Computed properties of RhPtO4 (Pmmm)

The starting structure is that of RhO2 (P4_2/mnm), with 1/2 of the Rh replaced by Pt in one ordered arrangement.

Structure relaxed by PBE in the program Quantum ESPRESSO. Also run on that structure: r2SCAN (VASP). Relaxed separately: the machine-learned potential SevenNet-0.

Computing times, on virtual CPUs of a shared server
Method | k-points | One run
PBE (Quantum ESPRESSO) | 10×5×5 | 92 s on 8 CPUs
r2SCAN (VASP) | 10×5×5 | not given
SevenNet-0 | n/a | under 1 s on 1 CPU
One run is the wall time to compute the 12-atom cell from scratch, at fixed geometry with those k-points, plus any analysis of its bands, orbitals and charges, which differs between methods.

A machine-learned potential finds that this structure, once disturbed, distorts and gains at least 9 meV per atom. The density of states is a broadened average over interpolated bands, and can be 20% or more from the value at the Fermi level itself.

The crystal is orthorhombic (Pmmm). Its primitive cell in extended XYZ format, in Å:
12
Lattice="-3.1673 0 0 0 -6.4448 0 0 0 6.456" pbc="T T T"
O 0 0 4.47
O -1.584 -4.46 3.228
O -1.584 -1.985 3.228
O 0 0 1.986
O 0 -3.222 1.238
O -1.584 -1.233 0
O -1.584 -5.212 0
O 0 -3.222 5.218
Rh 0 0 0
Rh -1.584 0 3.228
Pt 0 -3.222 3.228
Pt -1.584 -3.222 0

At 0 K, SevenNet-0 finds it unstable, with imaginary vibration at the zone centre (down to 40i cm⁻¹).

Method | Formation energy (eV/atom) | Volume per atom (Å³) | Density of states within 0.4 eV of E_F (states/eV per atom)
PBE | −0.604 | 10.98 | 0.57
SevenNet-0 | −0.626 | 11.15 | n/a
r2SCAN | n/a | n/a | 0.51

It has no band gap in PBE, and the states at the Fermi level are mainly O p and Rh d.